Relaxed structures: PuNTe

One point defect at a time was put into PuNTe: N vacancy; Te vacancy; Pu vacancy. The perfect cell has 24 atoms. In each cell the atoms and the lattice relaxed.

PuNTe (P4/nmm), spin-polarized, relaxed in rVV10:
{"group": "P4/nmm", "origin": 2, "cell": {"a": 3.976, "c": 7.757}, "sites": [["N", "2a", 0.25, 0.75, 0], ["Pu", "2c", 0.25, 0.25, 0.8559], ["Te", "2c", 0.25, 0.25, 0.3628]]}

A neutral N vacancy in PuNTe (P4/nmm), 24-atom cell, spin-polarized, relaxed in rVV10:
{"group": "I-4m2", "cell": {"a": 7.961, "c": 15.552}, "sites": [["N", "2c", 0, 0.5, 0.25], ["N", "4e", 0, 0, 0.2537], ["N", "8h", 0.2409, 0.2591, 0.75], ["Pu", "8i", 0, 0.2367, 0.672], ["Pu", "8i", 0, 0.2491, 0.1785], ["Te", "8i", 0, 0.2521, 0.9261], ["Te", "8i", 0, 0.2542, 0.4332]]}

A neutral Te vacancy in PuNTe (P4/nmm), 24-atom cell, spin-polarized, relaxed in rVV10:
{"group": "I4mm", "cell": {"a": 7.997, "c": 15.021}, "sites": [["N", "8d", 0, 0.2481, 0.7463], ["N", "8d", 0, 0.2488, 0.2494], ["Pu", "2a", 0, 0, 0.3228], ["Pu", "2a", 0, 0, 0.8238], ["Pu", "4b", 0, 0.5, 0.3232], ["Pu", "8c", 0.2478, 0.2478, 0.1767], ["Te", "2a", 0, 0, 0.0562], ["Te", "4b", 0, 0.5, 0.0669], ["Te", "8c", 0.2382, 0.2382, 0.4397]]}

A neutral Te vacancy in PuNTe (P4/nmm), 24-atom cell, spin-polarized, relaxed in r2SCAN+D3(BJ):
{"group": "I4mm", "cell": {"a": 7.896, "c": 14.632}, "sites": [["N", "8d", 0, 0.247, 0.2499], ["N", "8d", 0, 0.2485, 0.7456], ["Pu", "2a", 0, 0, 0.3232], ["Pu", "2a", 0, 0, 0.8258], ["Pu", "4b", 0, 0.5, 0.3246], ["Pu", "8c", 0.2477, 0.2477, 0.1756], ["Te", "2a", 0, 0, 0.0539], ["Te", "4b", 0, 0.5, 0.0659], ["Te", "8c", 0.2374, 0.2374, 0.4406]]}

A neutral Pu vacancy in PuNTe (P4/nmm), 24-atom cell, spin-polarized, relaxed in rVV10:
{"group": "I4mm", "cell": {"a": 7.968, "c": 15.145}, "sites": [["N", "8d", 0, 0.2469, 0.7544], ["N", "8d", 0, 0.2711, 0.2427], ["Pu", "2a", 0, 0, 0.8266], ["Pu", "4b", 0, 0.5, 0.3236], ["Pu", "8c", 0.2473, 0.2473, 0.1822], ["Te", "2a", 0, 0, 0.0536], ["Te", "2a", 0, 0, 0.5733], ["Te", "4b", 0, 0.5, 0.0663], ["Te", "8c", 0.2412, 0.2412, 0.4319]]}

A neutral Pu vacancy in PuNTe (P4/nmm), 24-atom cell, spin-polarized, relaxed in r2SCAN+D3(BJ):
{"group": "I4mm", "cell": {"a": 7.871, "c": 14.662}, "sites": [["N", "8d", 0, 0.247, 0.7535], ["N", "8d", 0, 0.2703, 0.2444], ["Pu", "2a", 0, 0, 0.8262], ["Pu", "4b", 0, 0.5, 0.3244], ["Pu", "8c", 0.2471, 0.2471, 0.1808], ["Te", "2a", 0, 0, 0.054], ["Te", "2a", 0, 0, 0.5717], ["Te", "4b", 0, 0.5, 0.0647], ["Te", "8c", 0.2441, 0.2441, 0.4333]]}
